Relaxed structures from a DFT study of Cl on O's site in HfSiO4 (I41/amd)

They can include metastable forms and reference structures, such as a clean host or a free molecule. Learned potentials proposed many of the starting structures, and made any amorphous part.

A periodic cell (ClHf42O167Si42, atomic moments summing to 0.6 μB), relaxed in r2SCAN:
252
Lattice="-13.1625 0 5.9708 -6.5812 -13.1625 0 3.2906 3.2906 14.927" pbc="T T T"
O -4.509 -8.198 0.309
Si -3.287 -4.935 0.739
O -6.581 -10.183 1.052
Cl -6.583 -12.723 1.371
O -9.824 -12.728 1.829
O -3.276 -6.148 1.819
O -3.293 -3.722 1.822
Si -6.581 -4.904 2.236
Hf -3.281 -1.648 2.242
Si -6.583 -10.629 2.615
O -7.823 -8.108 2.639
O -5.339 -8.109 2.64
O -1.223 -1.776 2.657
O -5.359 -1.638 2.654
O -11.941 -11.518 3.319
O -7.8 -4.925 3.308
O -5.364 -4.927 3.31
O -7.817 -11.327 3.429
O -5.349 -11.328 3.428
Si -6.581 -8.289 3.712
Hf -9.87 -4.94 3.726
Hf -3.295 -4.936 3.728
Si -6.578 -1.654 3.731
Hf -9.867 -11.506 3.752
O -9.88 -9.432 4.149
O -9.867 -2.867 4.137
O -3.304 -2.865 4.149
O -3.268 -0.429 4.141
O -9.893 -7.002 4.15
O -3.272 -7 4.15
O -13.166 -9.469 4.806
O -13.164 -7.044 4.802
O -6.583 -7.031 4.794
O -6.584 -2.872 4.806
O -6.583 -0.438 4.812
O -0.001 -0.435 4.778
O -6.582 -9.409 4.941
Hf -13.172 -11.537 5.23
Si -9.879 -8.219 5.23
Hf -13.162 -5.007 5.198
Hf -6.584 -4.969 5.211
Si -9.874 -1.654 5.22
Si -3.29 -1.645 5.224
Hf -6.583 -11.534 5.304
O -17.678 -11.495 5.61
O -15.251 -11.526 5.647
O -11.097 -11.521 5.644
O -11.095 -4.946 5.636
O -8.66 -4.943 5.63
O -4.51 -4.94 5.631
O -2.073 -4.93 5.636
O -8.665 -11.545 5.682
O -15.237 -8.24 6.298
O -11.097 -8.238 6.307
O -8.671 -8.217 6.32
O -4.493 -8.216 6.318
O -11.096 -1.696 6.293
O -8.664 -1.642 6.305
O -4.508 -1.639 6.301
O -2.075 -1.645 6.305
Si -16.482 -11.514 6.718
Si -9.891 -11.525 6.736
Hf -13.164 -8.27 6.717
Hf -6.583 -8.222 6.723
Si -9.873 -4.945 6.713
Si -3.293 -4.934 6.709
Hf -13.162 -1.869 6.671
Hf -6.585 -1.66 6.711
O -13.168 -10.325 7.132
O -13.164 -6.221 7.131
O -6.585 -6.152 7.12
O -13.164 -3.835 7.109
O -6.588 -3.723 7.123
O -6.589 0.412 7.133
O -6.581 -10.318 7.172
O 0 0.407 7.15
O -16.485 -10.294 7.794
O -9.884 -10.306 7.812
O -9.878 -6.158 7.796
O -3.287 -6.149 7.789
O -9.868 -3.73 7.795
O -3.295 -3.718 7.789
O -9.92 0.431 7.799
O -3.314 0.424 7.814
Si -13.172 -11.537 8.216
Hf -16.452 -8.215 8.207
Hf -9.872 -8.231 8.214
Hf -3.289 -8.227 8.202
Si -13.163 -5.024 8.222
Si -6.585 -4.937 8.2
Hf -9.881 -1.654 8.21
Hf -3.295 -1.644 8.21
Si 0 1.624 8.236
O -11.944 -8.251 8.629
O -14.378 -8.247 8.625
O -7.799 -8.23 8.63
O -5.361 -8.227 8.628
O -11.94 -1.777 8.627
O -5.371 -1.651 8.619
O -1.218 -1.652 8.621
O -7.806 -1.648 8.621
O -14.39 -11.523 9.289
O -11.956 -11.527 9.295
O -14.379 -4.969 9.291
O -11.945 -4.973 9.29
O -7.799 -4.943 9.284
O -5.368 -4.938 9.276
O -1.22 1.623 9.307
O 1.221 1.623 9.306
Hf -16.463 -11.508 9.724
Si -13.162 -8.244 9.705
Si -6.579 -8.232 9.704
Hf -9.869 -4.941 9.7
Hf -3.292 -4.928 9.681
Si -13.163 -1.685 9.697
Si -0.001 -1.651 9.699
Si -6.588 -1.648 9.697
Hf -3.297 1.646 9.71
O -16.448 -9.433 10.122
O -9.867 -9.445 10.124
O -9.87 -7.012 10.117
O -3.288 -7.001 10.1
O -9.861 -2.87 10.12
O -3.293 -2.854 10.107
O -9.897 -0.433 10.11
O -3.293 -0.424 10.115
O -13.163 -9.455 10.788
O -6.579 -9.448 10.786
O -13.162 -7.024 10.782
O -6.581 -7.013 10.782
O -13.162 -2.878 10.806
O -6.586 -2.863 10.775
O -6.587 -0.431 10.778
O 0.004 -0.437 10.783
Si -16.447 -8.217 11.199
Si -9.869 -8.226 11.199
Si -3.29 -8.221 11.169
Hf -13.163 -4.95 11.202
Hf -6.585 -4.936 11.183
Si -9.877 -1.648 11.192
Si -3.293 -1.639 11.19
Hf -6.582 1.64 11.197
Hf 0.002 1.64 11.202
O -15.233 -11.52 11.614
O -11.089 -4.94 11.606
O -8.656 -4.941 11.603
O -4.511 -4.905 11.58
O -2.071 -4.905 11.581
O 2.077 1.636 11.609
O -4.507 1.651 11.611
O -2.072 1.654 11.614
O -17.664 -11.549 11.652
O -15.229 -8.227 12.278
O -11.084 -8.225 12.278
O -8.652 -8.223 12.28
O -4.504 -8.213 12.252
O -11.091 -1.648 12.275
O -8.659 -1.639 12.27
O -4.51 -1.632 12.268
O -2.075 -1.635 12.268
Si -3.291 -4.893 12.648
Hf -13.158 -8.235 12.689
Hf -6.584 -8.224 12.688
Si -9.871 -4.938 12.683
Hf -13.164 -1.666 12.686
Hf -0.002 -1.65 12.679
Hf -6.585 -1.644 12.68
Si -9.857 1.635 12.707
Si -3.289 1.662 12.687
O -13.159 -10.304 13.104
O -6.569 -10.301 13.105
O -13.159 -6.16 13.097
O -6.58 -6.146 13.09
O -13.159 -3.729 13.106
O -6.589 -3.714 13.087
O -6.58 0.428 13.1
O -0.003 0.426 13.095
O -3.291 -6.111 13.71
O -3.291 -3.681 13.737
O -16.442 -10.307 13.778
O -9.868 -10.287 13.768
O -9.869 -6.153 13.765
O -9.871 -3.722 13.761
O -9.851 0.421 13.787
O -3.287 0.447 13.766
Hf -3.29 -8.16 14.102
Hf -9.864 -8.221 14.186
Si -13.159 -4.946 14.18
Si -6.585 -4.928 14.168
Hf -9.872 -1.652 14.178
Hf -3.291 -1.604 14.169
Si -6.576 1.643 14.182
Si 0.003 1.64 14.178
O -14.375 -8.23 14.592
O -11.94 -8.229 14.595
O -7.784 -8.227 14.604
O -5.356 -8.202 14.566
O -11.945 -1.654 14.593
O -7.798 -1.647 14.586
O -5.365 -1.635 14.587
O -1.213 -1.637 14.584
O -5.362 -4.906 15.236
O -14.378 -4.944 15.252
O -11.943 -4.945 15.258
O -7.797 -4.935 15.253
O -7.791 1.642 15.264
O -5.359 1.648 15.26
O 1.226 1.597 15.25
O -1.208 1.658 15.262
Hf -3.29 -4.828 15.616
Si -13.159 -8.23 15.672
Si -6.553 -8.219 15.674
Hf -9.868 -4.941 15.666
Si -6.583 -1.64 15.666
Hf -9.865 1.638 15.68
Hf -3.285 1.664 15.675
O -16.451 -9.446 16.08
O -9.868 -9.437 16.089
O -9.87 -7.01 16.088
O -9.87 -2.872 16.078
O -3.29 -2.802 16.055
O -9.87 -0.439 16.091
O -3.287 -0.395 16.087
O -6.552 -6.999 16.75
O -13.164 -2.868 16.747
O -6.593 -2.853 16.747
O -6.584 -0.425 16.747
O -13.161 -9.444 16.755
O -13.16 -7.013 16.75
Si -9.867 -8.224 17.171
Hf -13.16 -4.94 17.156
Hf -6.58 -4.921 17.16
Si -9.871 -1.66 17.16
Hf -6.576 1.644 17.165
O -11.088 -4.953 17.572
O -8.656 -4.95 17.571
O -8.652 1.636 17.576
O -4.504 1.651 17.578
O -15.237 -8.214 18.223
O -11.087 -8.233 18.249
O -11.088 -1.674 18.238
O -8.657 -1.67 18.242
Si -9.872 -4.967 18.648
Hf -13.158 -8.228 18.657
Si -9.868 1.647 18.656
O -13.163 -6.152 19.061
O -13.153 -3.72 19.06
O -6.591 2.859 19.074
O -9.87 0.388 19.709
O -9.869 2.852 19.736
Si -13.158 -4.935 20.141
O -11.942 -1.655 20.556

A periodic cell (ClHf16O63Si16, charge +1), relaxed in HSE06:
96
Lattice="6.5812 -6.5812 5.9708 6.5812 6.5812 5.9708 -6.5812 -6.5812 5.9708" pbc="T T T"
O -1.21 -1.773 2.645
O 1.209 -1.765 2.643
Si 0 -1.678 3.722
Hf 3.314 1.649 3.743
O 3.307 -2.86 4.146
O 3.269 -0.434 4.135
O -0.001 -0.409 4.737
O 0.002 -2.855 4.837
Hf -0.001 -4.924 5.25
Si 3.288 -1.644 5.219
O -4.534 -4.921 5.627
O -2.096 -4.942 5.648
O 2.094 -4.943 5.648
O 4.529 -4.914 5.622
O 4.517 1.628 5.639
O 2.089 1.626 5.662
O 2.078 -1.642 6.297
O 4.507 -1.634 6.29
Si -3.32 -4.934 6.713
Si 3.318 -4.933 6.712
Hf 0.001 -1.654 6.71
Hf 6.583 -1.601 6.684
Si 3.305 1.631 6.725
Hf 6.586 4.637 6.671
O 0 -6.143 7.124
O 0 -3.722 7.141
O 6.585 -3.625 7.106
O 6.581 0.382 7.147
O 6.582 2.727 7.115
Cl 6.554 -6.2 7.272
O -3.361 -6.146 7.794
O 3.362 -6.144 7.794
O -3.301 -3.723 7.791
O 3.3 -3.724 7.792
O 3.314 0.425 7.806
O 3.306 2.845 7.797
Hf -3.3 -8.237 8.206
Hf 3.3 -8.238 8.208
Si 0 -4.939 8.202
Hf 3.286 -1.648 8.211
Si 6.582 1.56 8.244
Si 6.582 -4.496 8.421
O -1.216 -8.214 8.604
O 1.217 -8.213 8.603
O -1.211 -1.651 8.616
O 1.212 -1.651 8.615
O 5.37 -1.655 8.641
O 7.794 -1.654 8.641
O -1.211 -4.959 9.277
O 1.213 -4.96 9.275
O 5.37 1.622 9.302
O 7.791 1.622 9.303
O 5.348 -4.708 9.382
O 7.815 -4.719 9.379
Si 0.001 -8.219 9.663
Hf 3.269 -4.931 9.718
Si 0.001 -1.645 9.689
Si 6.582 -1.613 9.718
Hf 3.301 1.642 9.706
Hf 9.861 1.643 9.702
O 3.273 -9.443 10.118
O 3.316 -7.015 10.105
O 3.263 -2.861 10.118
O 9.9 -2.86 10.117
O 3.272 -0.433 10.125
O 9.893 -0.433 10.126
O 0 -9.427 10.736
O 0.001 -2.909 10.737
O 0 -7.022 10.756
O 6.584 -2.82 10.809
O 0 -0.451 10.777
O 6.581 -0.405 10.788
Hf 0 -11.462 11.051
Si 3.294 -8.225 11.189
Hf 0.003 -4.999 11.161
Si 3.277 -1.65 11.193
Si 9.888 -1.651 11.194
Hf 6.58 -4.923 11.258
O 2.065 -4.955 11.611
O 4.494 -4.956 11.635
O 2.075 -8.213 12.259
O 4.506 -8.224 12.267
O 2.055 -1.688 12.263
O 11.11 -1.692 12.264
O 4.486 -1.638 12.272
O 8.679 -1.637 12.273
Si 3.276 -4.951 12.697
Hf 6.582 -1.628 12.674
O 6.582 -6.155 13.087
O 6.582 -3.72 13.097
O 3.268 -6.157 13.777
O 3.274 -3.734 13.767
Hf 3.295 -8.229 14.178
Si 6.581 -4.942 14.151
O 5.369 -4.937 15.224
O 7.794 -4.937 15.224

A periodic cell (ClHf16O63Si16, net moment 1 μB), relaxed in HSE06:
96
Lattice="6.5812 -6.5812 5.9708 6.5812 6.5812 5.9708 -6.5812 -6.5812 5.9708" pbc="T T T"
O -1.219 -1.784 2.657
O 1.219 -1.782 2.657
Si 0 -1.699 3.721
Hf 3.282 1.646 3.738
O 3.306 -2.866 4.142
O 3.261 -0.438 4.13
O 0.001 -2.889 4.827
O -0.001 -0.451 4.766
Hf -0.001 -4.982 5.224
Si 3.283 -1.648 5.209
O 2.087 -4.951 5.645
O -4.514 -4.924 5.616
O -2.088 -4.95 5.646
O 4.512 -4.922 5.615
O 4.511 1.635 5.633
O 2.086 1.612 5.671
O 2.077 -1.652 6.291
O 4.505 -1.625 6.271
Si -3.315 -4.938 6.711
Si 3.315 -4.938 6.711
Hf 0 -1.68 6.701
Hf 6.582 -1.589 6.65
Si 3.306 1.633 6.724
Hf 6.582 4.727 6.671
O 6.583 -3.636 7.021
O 0 -6.153 7.114
O 0 -3.736 7.131
O 6.581 0.415 7.107
O 6.582 2.768 7.115
Cl 6.576 -6.152 7.354
O -3.339 -6.148 7.792
O 3.34 -6.148 7.792
O -3.314 -3.721 7.783
O 3.313 -3.721 7.783
O 3.303 0.426 7.801
O 3.299 2.847 7.795
Hf -3.306 -8.236 8.198
Hf 3.306 -8.236 8.2
Si 0 -4.947 8.198
Hf 3.289 -1.642 8.201
Si 6.581 1.581 8.223
O -1.222 -8.213 8.6
O 1.222 -8.213 8.599
Si 6.582 -4.061 8.582
O -1.212 -1.661 8.613
O 1.212 -1.66 8.612
O 5.341 -1.555 8.61
O 7.822 -1.553 8.61
O -1.215 -4.955 9.27
O 1.216 -4.956 9.27
O 5.369 1.615 9.287
O 7.794 1.615 9.287
O 5.351 -4.755 9.389
O 7.812 -4.758 9.389
Si 0 -8.223 9.652
Hf 3.3 -4.935 9.709
Si 6.582 -1.726 9.672
Si 0 -1.645 9.685
Hf 3.296 1.638 9.705
Hf 9.867 1.638 9.704
O 3.274 -9.448 10.113
O 3.321 -7.019 10.1
O 3.283 -2.858 10.111
O 9.879 -2.858 10.111
O 3.259 -0.432 10.123
O 9.905 -0.432 10.123
O 0 -9.433 10.714
O 0 -7.016 10.739
O 0.001 -2.896 10.739
O 0 -0.454 10.775
O 6.581 -0.47 10.754
O 6.583 -2.842 10.892
Hf 0 -11.482 11.124
Si 3.298 -8.229 11.18
Hf 0.001 -4.973 11.158
Si 3.282 -1.649 11.188
Si 9.881 -1.65 11.189
Hf 6.581 -4.968 11.258
O 4.496 -4.97 11.642
O 2.071 -4.947 11.604
O 2.077 -8.205 12.241
O 4.505 -8.234 12.262
O 2.063 -1.692 12.258
O 11.1 -1.694 12.259
O 4.484 -1.635 12.273
O 8.679 -1.635 12.274
Si 3.275 -4.948 12.695
Hf 6.581 -1.643 12.667
O 6.582 -6.179 13.103
O 6.582 -3.742 13.124
O 3.278 -6.155 13.772
O 3.281 -3.734 13.766
Hf 3.293 -8.223 14.171
Si 6.581 -4.962 14.174
O 5.368 -4.957 15.243
O 7.795 -4.957 15.243

A periodic cell (ClHf16O63Si16, charge -1), relaxed in HSE06:
96
Lattice="6.5812 -6.5812 5.9708 6.5812 6.5812 5.9708 -6.5812 -6.5812 5.9708" pbc="T T T"
O -1.221 -1.795 2.66
O 1.221 -1.795 2.661
Si 0 -1.722 3.726
Hf 3.253 1.651 3.736
O 3.304 -2.869 4.142
O 3.252 -0.436 4.128
O 0 -2.92 4.823
O 0 -0.478 4.777
Hf 0 -5.051 5.206
Si 3.28 -1.649 5.205
O -2.085 -4.956 5.647
O 2.086 -4.956 5.647
O -4.507 -4.92 5.619
O 4.508 -4.92 5.619
O 4.505 1.645 5.63
O 2.083 1.615 5.672
O 2.077 -1.656 6.288
O 4.506 -1.625 6.257
Si -3.313 -4.934 6.714
Si 3.313 -4.934 6.714
Hf 0 -1.698 6.699
Hf 6.581 -1.595 6.673
Si 3.303 1.642 6.722
Hf 6.581 4.72 6.659
O 6.582 -3.667 7.016
O 0.001 -6.159 7.113
O 0 -3.744 7.132
O 6.582 0.432 7.066
O 6.582 2.768 7.123
Cl 6.583 -6.172 7.366
O -3.343 -6.145 7.793
O 3.343 -6.145 7.793
O -3.322 -3.716 7.784
O 3.322 -3.715 7.784
O 3.276 0.437 7.797
O 3.298 2.853 7.797
Hf -3.307 -8.234 8.2
Hf 3.306 -8.233 8.2
Si 0 -4.952 8.198
Hf 3.313 -1.625 8.198
Si 6.582 1.565 8.215
O -1.228 -8.216 8.613
O 1.228 -8.216 8.614
Si 6.581 -3.912 8.645
O -1.216 -1.669 8.613
O 1.216 -1.669 8.614
O 5.312 -1.394 8.589
O 7.851 -1.395 8.59
O -1.22 -4.962 9.267
O 1.221 -4.962 9.267
O 5.366 1.597 9.279
O 7.797 1.597 9.279
O 5.365 -4.778 9.388
O 7.798 -4.777 9.388
Si 6.581 -1.858 9.605
Si 0 -8.233 9.658
Hf 3.33 -4.93 9.707
Si 0 -1.649 9.68
Hf 3.292 1.636 9.705
Hf 9.871 1.636 9.705
O 3.279 -9.45 10.113
O 3.329 -7.017 10.099
O 3.317 -2.849 10.109
O 9.847 -2.849 10.109
O 3.235 -0.422 10.134
O 9.927 -0.422 10.134
O 0 -9.443 10.718
O 0 -7.023 10.742
O 0 -2.903 10.732
O 6.581 -0.53 10.744
O 0 -0.461 10.773
O 6.581 -2.857 10.993
Hf 0 -11.487 11.149
Si 3.302 -8.23 11.176
Hf 0 -4.976 11.153
Si 3.285 -1.644 11.191
Si 9.878 -1.644 11.191
Hf 6.581 -4.97 11.26
O 4.499 -4.966 11.643
O 2.077 -4.936 11.601
O 2.076 -8.207 12.228
O 4.504 -8.237 12.259
O 2.061 -1.707 12.255
O 11.102 -1.707 12.255
O 4.472 -1.619 12.29
O 8.691 -1.619 12.29
Si 3.279 -4.939 12.693
Hf 6.582 -1.655 12.667
O 6.582 -6.195 13.113
O 6.582 -3.755 13.167
O 3.305 -6.144 13.768
O 3.283 -3.729 13.767
Hf 3.268 -8.207 14.168
Si 6.582 -4.984 14.192
O 5.365 -4.976 15.259
O 7.798 -4.976 15.259

A periodic cell (ClHf16O63Si16, net moment 1 μB), relaxed in HSE06:
96
Lattice="6.5812 -6.5812 5.9708 6.5812 6.5812 5.9708 -6.5812 -6.5812 5.9708" pbc="T T T"
O -1.215 -1.771 2.649
O 1.212 -1.753 2.642
Si 0 -1.674 3.716
Hf 3.319 1.651 3.747
O 3.293 -2.848 4.136
O 3.273 -0.429 4.14
O -0.003 -0.405 4.731
O 0.005 -2.851 4.832
Hf -0.001 -4.929 5.239
Si 3.286 -1.642 5.219
O -4.466 -4.896 5.619
O 4.46 -4.874 5.613
O 4.512 1.629 5.643
O -2.057 -4.943 5.662
O 2.054 -4.945 5.662
O 2.087 1.627 5.666
O 2.073 -1.641 6.292
O 4.497 -1.629 6.296
Hf 6.589 4.648 6.642
Si -3.291 -4.928 6.715
Si 3.288 -4.924 6.714
Hf 0.001 -1.657 6.705
Hf 6.583 -1.617 6.66
Si 3.302 1.633 6.731
O 0 -6.149 7.13
O 0 -3.721 7.145
O 6.593 -3.618 7.134
O 6.581 0.373 7.149
O 6.584 2.724 7.121
Cl 6.51 -6.192 7.263
O -3.345 -6.141 7.801
O 3.348 -6.14 7.798
O -3.278 -3.722 7.804
O 3.277 -3.721 7.805
O 3.313 0.421 7.802
O 3.3 2.85 7.798
Hf -3.3 -8.235 8.205
Hf 3.303 -8.238 8.203
Si 0.001 -4.941 8.203
Hf 3.291 -1.644 8.212
Si 6.581 1.556 8.245
Si 6.583 -4.516 8.421
O -1.214 -8.208 8.597
O 1.216 -8.209 8.598
O -1.207 -1.659 8.611
O 1.212 -1.66 8.608
O 5.366 -1.656 8.643
O 7.801 -1.652 8.643
O -1.213 -4.96 9.274
O 1.215 -4.961 9.274
O 5.365 1.619 9.299
O 7.797 1.619 9.299
O 5.347 -4.716 9.385
O 7.819 -4.742 9.376
Si 0.001 -8.207 9.665
Hf 3.265 -4.93 9.716
Si 0.003 -1.669 9.69
Si 6.584 -1.619 9.711
Hf 3.284 1.646 9.721
Hf 9.877 1.647 9.721
O 3.283 -9.433 10.112
O 3.314 -7.011 10.109
O 3.267 -2.861 10.123
O 9.895 -2.862 10.121
O 3.279 -0.436 10.123
O 9.89 -0.435 10.126
O 0.001 -6.991 10.74
O 0.004 -2.946 10.723
O -0.002 -9.37 10.758
O 6.589 -2.826 10.803
O 0.008 -0.529 10.812
O 6.581 -0.413 10.784
Hf 0 -11.471 11.065
Si 3.297 -8.223 11.189
Hf 0 -4.996 11.175
Si 9.883 -1.651 11.194
Si 3.285 -1.649 11.194
Hf 6.582 -4.924 11.255
O 2.072 -4.954 11.612
O 4.496 -4.955 11.639
O 2.086 -8.207 12.267
O 4.51 -8.224 12.264
O 2.073 -1.697 12.27
O 11.096 -1.704 12.269
O 4.496 -1.635 12.269
O 8.672 -1.633 12.27
Si 3.279 -4.949 12.702
Hf 6.584 -1.631 12.674
O 6.582 -6.159 13.075
O 6.582 -3.726 13.094
O 3.268 -6.16 13.774
O 3.278 -3.731 13.768
Hf 3.294 -8.226 14.184
Si 6.581 -4.951 14.153
O 5.352 -4.957 15.193
O 7.809 -4.955 15.195

A periodic cell (ClHf16O63Si16, charge +1), relaxed in DD-RSH-CAM:
96
Lattice="6.5812 -6.5812 5.9708 6.5812 6.5812 5.9708 -6.5812 -6.5812 5.9708" pbc="T T T"
O -1.204 -1.77 2.648
O 1.203 -1.764 2.645
Si 0 -1.678 3.722
Hf 3.314 1.652 3.744
O 3.306 -2.852 4.147
O 3.273 -0.44 4.137
O -0.001 -0.417 4.737
O 0.002 -2.85 4.833
Si 3.289 -1.643 5.218
Hf 0 -4.926 5.25
O -4.526 -4.918 5.625
O -2.104 -4.941 5.647
O 2.102 -4.941 5.648
O 4.522 -4.912 5.622
O 4.511 1.627 5.643
O 2.098 1.627 5.666
O 2.085 -1.642 6.294
O 4.501 -1.632 6.288
Si -3.32 -4.933 6.711
Si 3.319 -4.932 6.711
Hf 0.001 -1.658 6.706
Hf 6.581 -1.603 6.692
Si 3.306 1.631 6.727
Hf 6.584 4.633 6.664
O 0 -6.136 7.126
O 0 -3.731 7.14
O 6.585 -3.621 7.128
O 6.583 2.718 7.116
O 6.581 0.386 7.15
Cl 6.555 -6.184 7.268
O -3.357 -6.136 7.793
O 3.358 -6.136 7.792
O -3.302 -3.73 7.788
O 3.301 -3.73 7.788
O 3.312 0.432 7.805
O 3.307 2.838 7.798
Hf -3.301 -8.236 8.206
Hf 3.303 -8.237 8.204
Si 0 -4.94 8.202
Hf 3.288 -1.649 8.21
Si 6.581 1.559 8.244
Si 6.582 -4.495 8.43
O -1.208 -8.218 8.605
O 1.209 -8.217 8.605
O -1.203 -1.656 8.612
O 1.204 -1.655 8.612
O 5.376 -1.65 8.647
O 7.788 -1.649 8.646
O -1.204 -4.96 9.276
O 1.205 -4.96 9.275
O 5.377 1.621 9.3
O 7.785 1.62 9.3
O 5.356 -4.702 9.388
O 7.808 -4.712 9.384
Si 0.001 -8.222 9.664
Hf 3.269 -4.928 9.714
Si 0.001 -1.651 9.685
Si 6.582 -1.609 9.72
Hf 3.304 1.64 9.705
Hf 9.859 1.641 9.707
O 3.273 -9.435 10.119
O 3.311 -7.022 10.107
O 3.264 -2.854 10.119
O 9.899 -2.855 10.119
O 3.272 -0.442 10.126
O 9.894 -0.441 10.127
O 0.001 -9.423 10.735
O 0.002 -2.906 10.735
O 0 -7.032 10.755
O 6.584 -2.807 10.81
O 0.001 -0.46 10.763
O 6.581 -0.41 10.788
Hf -0.001 -11.461 11.048
Si 3.293 -8.225 11.189
Hf 0 -5.005 11.155
Si 3.276 -1.651 11.193
Si 9.889 -1.652 11.193
Hf 6.582 -4.92 11.258
O 2.072 -4.955 11.612
O 4.484 -4.954 11.637
O 2.082 -8.212 12.259
O 4.497 -8.224 12.265
O 2.062 -1.695 12.261
O 11.104 -1.698 12.26
O 4.477 -1.638 12.272
O 8.688 -1.637 12.272
Si 3.276 -4.951 12.697
Hf 6.583 -1.626 12.673
O 6.582 -6.148 13.085
O 6.582 -3.729 13.095
O 3.27 -6.149 13.776
O 3.273 -3.743 13.768
Si 6.582 -4.943 14.147
Hf 3.295 -8.23 14.182
O 5.38 -4.934 15.222
O 7.783 -4.935 15.222

A periodic cell (ClHf16O63Si16, net moment 1 μB), relaxed in DD-RSH-CAM:
96
Lattice="6.5812 -6.5812 5.9708 6.5812 6.5812 5.9708 -6.5812 -6.5812 5.9708" pbc="T T T"
O -1.212 -1.78 2.658
O 1.211 -1.778 2.658
Si 0 -1.698 3.721
Hf 3.282 1.648 3.739
O 3.305 -2.858 4.143
O 3.264 -0.444 4.131
O 0.001 -2.881 4.824
O 0 -0.459 4.767
Hf -0.001 -4.979 5.225
Si 3.284 -1.647 5.209
O -4.506 -4.922 5.616
O -2.096 -4.949 5.646
O 2.095 -4.95 5.646
O 4.505 -4.92 5.615
O 4.505 1.635 5.636
O 2.094 1.613 5.675
O 2.085 -1.652 6.289
O 4.498 -1.624 6.269
Si -3.316 -4.937 6.711
Si 3.315 -4.937 6.71
Hf 0 -1.681 6.7
Hf 6.582 -1.59 6.655
Si 3.307 1.633 6.726
Hf 6.582 4.713 6.664
O 6.583 -3.635 7.035
O 0 -6.145 7.115
O 0 -3.743 7.133
O 6.581 0.417 7.109
O 6.582 2.758 7.115
Cl 6.576 -6.152 7.343
O -3.337 -6.139 7.79
O 3.338 -6.139 7.79
O -3.315 -3.727 7.782
O 3.313 -3.728 7.781
O 3.304 0.433 7.801
O 3.302 2.839 7.795
Hf -3.307 -8.236 8.199
Hf 3.307 -8.236 8.2
Si 0 -4.948 8.198
Hf 3.291 -1.641 8.201
Si 6.581 1.578 8.222
O -1.214 -8.215 8.6
O 1.214 -8.215 8.6
Si 6.582 -4.07 8.586
O -1.205 -1.664 8.611
O 1.205 -1.663 8.611
O 5.348 -1.558 8.614
O 7.815 -1.556 8.614
O -1.207 -4.956 9.269
O 1.208 -4.957 9.269
O 5.377 1.613 9.285
O 7.786 1.613 9.285
O 5.357 -4.746 9.399
O 7.806 -4.749 9.399
Si 0 -8.224 9.651
Hf 3.3 -4.933 9.71
Si 6.582 -1.719 9.674
Si 0 -1.65 9.681
Hf 3.297 1.638 9.706
Hf 9.866 1.638 9.705
O 3.276 -9.44 10.114
O 3.319 -7.025 10.102
O 3.283 -2.851 10.112
O 9.879 -2.851 10.112
O 3.259 -0.44 10.125
O 9.904 -0.44 10.125
O 0 -9.424 10.714
O 0 -7.025 10.738
O 0.001 -2.894 10.735
O 0 -0.464 10.763
O 6.581 -0.473 10.755
O 6.582 -2.83 10.89
Hf 0 -11.476 11.115
Si 3.297 -8.228 11.179
Hf 0 -4.98 11.155
Si 3.28 -1.651 11.188
Si 9.883 -1.651 11.189
Hf 6.581 -4.965 11.263
O 4.488 -4.968 11.646
O 2.077 -4.947 11.607
O 2.083 -8.205 12.239
O 4.497 -8.234 12.26
O 2.069 -1.698 12.256
O 11.094 -1.699 12.256
O 4.474 -1.636 12.271
O 8.689 -1.635 12.272
Si 3.275 -4.949 12.696
Hf 6.581 -1.642 12.665
O 6.581 -6.171 13.105
O 6.582 -3.75 13.123
O 3.277 -6.148 13.772
O 3.278 -3.742 13.766
Hf 3.291 -8.222 14.171
Si 6.581 -4.961 14.173
O 5.375 -4.954 15.241
O 7.787 -4.954 15.241
